Relaxed structures: Mo6SbS8

Biaxial strain was applied to Mo6SbS8 in the (0001) plane. Positive strain is tensile. Indices refer to the conventional cell of the ordered crystal (R-3). The atoms and the rest of the lattice relaxed, so that the only stress is the imposed one.

Mo6SbS8 (R-3), relaxed in r2SCAN (our DFT code):
{"group": "R-3", "cell": {"a": 9.25, "c": 11.222}, "sites": [["Mo", "18f", 0.0158, 0.842, 0.401], ["S", "6c", 0, 0, 0.2374], ["S", "18f", 0.0054, 0.6251, 0.2528], ["Sb", "3a", 0, 0, 0]]}

Mo6SbS8 (R-3), relaxed in LDA (CP2K):
{"group": "R-3", "cell": {"a": 9.033, "c": 11.115}, "sites": [["Mo", "18f", 0.0171, 0.1792, 0.3986], ["S", "6c", 0, 0, 0.2375], ["S", "18f", 0.0029, 0.3783, 0.2511], ["Sb", "3a", 0, 0, 0]]}

Mo6SbS8 (R-3), +1.5% biaxial strain in the (0001) plane, relaxed in r2SCAN (our DFT code):
{"group": "R-3", "cell": {"a": 9.389, "c": 11.144}, "sites": [["Mo", "18f", 0.0149, 0.8434, 0.4009], ["S", "6c", 0, 0, 0.2364], ["S", "18f", 0.01, 0.6273, 0.254], ["Sb", "3a", 0, 0, 0]]}

Mo6SbS8 (R-3), +1.5% biaxial strain in the (0001) plane, relaxed in PBEsol (our DFT code):
{"group": "R-3", "cell": {"a": 9.217, "c": 11.075}, "sites": [["Mo", "18f", 0.0176, 0.8408, 0.399], ["S", "6c", 0, 0, 0.2365], ["S", "18f", 0.0071, 0.6242, 0.2532], ["Sb", "3a", 0, 0, 0]]}

Mo6SbS8 (R-3), +1.5% biaxial strain in the (0001) plane, relaxed in LDA (CP2K):
{"group": "R-3", "cell": {"a": 9.169, "c": 11.025}, "sites": [["Mo", "18f", 0.0166, 0.8395, 0.3985], ["S", "6c", 0, 0, 0.2366], ["S", "18f", 0.0071, 0.626, 0.2526], ["Sb", "3a", 0, 0, 0]]}

Mo6SbS8 (R-3), +3% biaxial strain in the (0001) plane, relaxed in r2SCAN (our DFT code):
{"group": "R-3", "cell": {"a": 9.528, "c": 11.077}, "sites": [["Mo", "18f", 0.0138, 0.8447, 0.4008], ["S", "6c", 0, 0, 0.2355], ["S", "18f", 0.0149, 0.6301, 0.2551], ["Sb", "3a", 0, 0, 0]]}

Mo6SbS8 (R-3), +3% biaxial strain in the (0001) plane, relaxed in PBEsol (our DFT code):
{"group": "R-3", "cell": {"a": 9.353, "c": 11.0}, "sites": [["Mo", "18f", 0.0168, 0.8423, 0.399], ["S", "6c", 0, 0, 0.2359], ["S", "18f", 0.0114, 0.6261, 0.2546], ["Sb", "3a", 0, 0, 0]]}

Mo6SbS8 (R-3), +3% biaxial strain in the (0001) plane, relaxed in LDA (CP2K):
{"group": "R-3", "cell": {"a": 9.304, "c": 10.947}, "sites": [["Mo", "18f", 0.0158, 0.8409, 0.3984], ["S", "6c", 0, 0, 0.2359], ["S", "18f", 0.0114, 0.6279, 0.2541], ["Sb", "3a", 0, 0, 0]]}

Mo6SbS8 (R-3), +4.5% biaxial strain in the (0001) plane, relaxed in r2SCAN (our DFT code):
{"group": "R-3", "cell": {"a": 9.667, "c": 11.02}, "sites": [["Mo", "18f", 0.0126, 0.846, 0.4008], ["S", "6c", 0, 0, 0.2348], ["S", "18f", 0.0201, 0.6335, 0.256], ["Sb", "3a", 0, 0, 0]]}

Mo6SbS8 (R-3), +4.5% biaxial strain in the (0001) plane, relaxed in PBEsol (our DFT code):
{"group": "R-3", "cell": {"a": 9.489, "c": 10.934}, "sites": [["Mo", "18f", 0.0158, 0.8436, 0.399], ["S", "6c", 0, 0, 0.2353], ["S", "18f", 0.016, 0.6287, 0.2558], ["Sb", "3a", 0, 0, 0]]}

Mo6SbS8 (R-3), +4.5% biaxial strain in the (0001) plane, relaxed in LDA (CP2K):
{"group": "R-3", "cell": {"a": 9.44, "c": 10.876}, "sites": [["Mo", "18f", 0.0148, 0.8422, 0.3985], ["S", "6c", 0, 0, 0.2355], ["S", "18f", 0.0159, 0.6304, 0.2555], ["Sb", "3a", 0, 0, 0]]}

Mo6SbS8 (R-3), +4.5% biaxial strain in the (0001) plane, other dimensions held, relaxed in r2SCAN (our DFT code):
{"group": "R-3", "cell": {"a": 9.667, "c": 11.222}, "sites": [["Mo", "18f", 0.0121, 0.8461, 0.4019], ["S", "6c", 0, 0, 0.2368], ["S", "18f", 0.0208, 0.635, 0.2548], ["Sb", "3a", 0, 0, 0]]}

Mo6SbS8 (R-3), +4.5% biaxial strain in the (0001) plane, other dimensions held, relaxed in PBEsol (our DFT code):
{"group": "R-3", "cell": {"a": 9.489, "c": 11.161}, "sites": [["Mo", "18f", 0.015, 0.8436, 0.4003], ["S", "6c", 0, 0, 0.2375], ["S", "18f", 0.0167, 0.6305, 0.2545], ["Sb", "3a", 0, 0, 0]]}

Mo6SbS8 (R-3), +4.5% biaxial strain in the (0001) plane, other dimensions held, relaxed in LDA (CP2K):
{"group": "R-3", "cell": {"a": 9.44, "c": 11.114}, "sites": [["Mo", "18f", 0.0138, 0.8422, 0.3999], ["S", "6c", 0, 0, 0.2378], ["S", "18f", 0.0167, 0.6326, 0.2542], ["Sb", "3a", 0, 0, 0]]}
